SrCd4Se5 (R-3m)

SrCd4Se5 was derived from SrCd4S5 (R-3m) by replacing S by Se.

We optimised the atoms and lattice with plane-wave r2SCAN in VASP, keeping the symmetry. For comparison we relaxed it with PBEsol (Quantum ESPRESSO) and the machine-learned potential PET-OMat-S.

Computing times, on virtual CPUs of a shared Intel Xeon server
Method | k-points | One run
r2SCAN (VASP) | 7×7×7 | not given
PBEsol (Quantum ESPRESSO) | 7×7×7 | 3.1 min on 8 CPUs
PET-OMat-S | n/a | under 1 s on 1 CPU
One run is the wall time to compute the 10-atom cell from scratch, at fixed geometry with those k-points, plus any analysis of its bands, orbitals and charges, which differs between methods.

A machine-learned potential finds that this structure, once disturbed, distorts and gains at least 34 meV per atom.

{"space_group": "R-3m (No. 166, hexagonal axes)", "abc_angstrom": [4.118, 4.118, 49.952], "angles": [90, 90, 120], "sites": [["Se", "6c", 0, 0, 0.2948], ["Se", "3b", 0, 0, 0.5], ["Se", "6c", 0, 0, 0.1022], ["Sr", "3a", 0, 0, 0], ["Cd", "6c", 0, 0, 0.4032], ["Cd", "6c", 0, 0, 0.1989]]}

Sr has 6 Se at 3.06 Å; Cd has 6 Se at 2.85 to 2.87 Å.

Method | Band gap (eV) | Formation energy (eV/atom) | Volume per atom (Å³) | Harmonic-mean electron mass (m_e)
r2SCAN | 0.66 | −0.964 | 24.46 | 0.233
PBEsol | n/a | n/a | 23.71 | n/a
PET-OMat-S | n/a | −0.771 | 25.12 | n/a

In r2SCAN the gap is indirect; the valence edge is mainly Se p; the conduction edge is mainly Cd s. Local-orbital optB88-vdW in the program SIESTA disagrees on the band gap, giving 0.29 eV.

At 0 K, PET-OMat-S finds it unstable, with imaginary vibration at the zone centre (down to 47i cm⁻¹).